Relaxed structures: PdNi4AlP

In PdNi4AlP, every Pd atom was replaced by Cu or Zn. Each began in the structure of PdNi4AlP, and the atoms and the lattice relaxed within its symmetry.

PdNi4AlP (P4/mmm), relaxed in rVV10 (VASP):
{"group": "P4/mmm", "cell": {"a": 3.674, "c": 6.469}, "sites": [["Al", "1c", 0.5, 0.5, 0], ["Ni", "4i", 0, 0.5, 0.2978], ["P", "1b", 0, 0, 0.5], ["Pd", "1a", 0, 0, 0]]}

PdNi4AlP (P4/mmm), relaxed in r2SCAN+rVV10 (our DFT code):
{"group": "P4/mmm", "cell": {"a": 3.608, "c": 6.337}, "sites": [["Al", "1c", 0.5, 0.5, 0], ["Ni", "4i", 0, 0.5, 0.2977], ["P", "1b", 0, 0, 0.5], ["Pd", "1a", 0, 0, 0]]}

CuNi4AlP (P4/mmm), relaxed in PBEsol (our DFT code):
{"group": "P4/mmm", "cell": {"a": 3.597, "c": 6.132}, "sites": [["Al", "1c", 0.5, 0.5, 0], ["Cu", "1a", 0, 0, 0], ["Ni", "4i", 0, 0.5, 0.2885], ["P", "1b", 0, 0, 0.5]]}

CuNi4AlP (P4/mmm), relaxed in rVV10 (VASP):
{"group": "P4/mmm", "cell": {"a": 3.659, "c": 6.265}, "sites": [["Al", "1c", 0.5, 0.5, 0], ["Cu", "1a", 0, 0, 0], ["Ni", "4i", 0, 0.5, 0.2877], ["P", "1b", 0, 0, 0.5]]}

CuNi4AlP (P4/mmm), relaxed in r2SCAN+rVV10 (our DFT code):
{"group": "P4/mmm", "cell": {"a": 3.594, "c": 6.133}, "sites": [["Al", "1c", 0.5, 0.5, 0], ["Cu", "1a", 0, 0, 0], ["Ni", "4i", 0, 0.5, 0.2878], ["P", "1b", 0, 0, 0.5]]}

ZnNi4AlP (P4/mmm), relaxed in PBEsol (our DFT code):
{"group": "P4/mmm", "cell": {"a": 3.659, "c": 6.082}, "sites": [["Al", "1c", 0.5, 0.5, 0], ["Ni", "4i", 0, 0.5, 0.2881], ["P", "1b", 0, 0, 0.5], ["Zn", "1a", 0, 0, 0]]}

ZnNi4AlP (P4/mmm), relaxed in rVV10 (VASP):
{"group": "P4/mmm", "cell": {"a": 3.731, "c": 6.189}, "sites": [["Al", "1c", 0.5, 0.5, 0], ["Ni", "4i", 0, 0.5, 0.2872], ["P", "1b", 0, 0, 0.5], ["Zn", "1a", 0, 0, 0]]}

ZnNi4AlP (P4/mmm), relaxed in r2SCAN+rVV10 (our DFT code):
{"group": "P4/mmm", "cell": {"a": 3.651, "c": 6.099}, "sites": [["Al", "1c", 0.5, 0.5, 0], ["Ni", "4i", 0, 0.5, 0.2874], ["P", "1b", 0, 0, 0.5], ["Zn", "1a", 0, 0, 0]]}

CuNi4AlP (P4/mmm), held on the lattice of PdNi4AlP, relaxed in r2SCAN (our DFT code):
{"group": "P4/mmm", "cell": {"a": 3.618, "c": 6.356}, "sites": [["Al", "1c", 0.5, 0.5, 0], ["Cu", "1a", 0, 0, 0], ["Ni", "4i", 0, 0.5, 0.2894], ["P", "1b", 0, 0, 0.5]]}

CuNi4AlP (P4/mmm), held on the lattice of PdNi4AlP, relaxed in PBEsol (our DFT code):
{"group": "P4/mmm", "cell": {"a": 3.61, "c": 6.327}, "sites": [["Al", "1c", 0.5, 0.5, 0], ["Cu", "1a", 0, 0, 0], ["Ni", "4i", 0, 0.5, 0.2899], ["P", "1b", 0, 0, 0.5]]}

CuNi4AlP (P4/mmm), held on the lattice of PdNi4AlP, relaxed in rVV10 (VASP):
{"group": "P4/mmm", "cell": {"a": 3.674, "c": 6.469}, "sites": [["Al", "1c", 0.5, 0.5, 0], ["Cu", "1a", 0, 0, 0], ["Ni", "4i", 0, 0.5, 0.2888], ["P", "1b", 0, 0, 0.5]]}

CuNi4AlP (P4/mmm), held on the lattice of PdNi4AlP, relaxed in r2SCAN+rVV10 (our DFT code):
{"group": "P4/mmm", "cell": {"a": 3.608, "c": 6.337}, "sites": [["Al", "1c", 0.5, 0.5, 0], ["Cu", "1a", 0, 0, 0], ["Ni", "4i", 0, 0.5, 0.2892], ["P", "1b", 0, 0, 0.5]]}
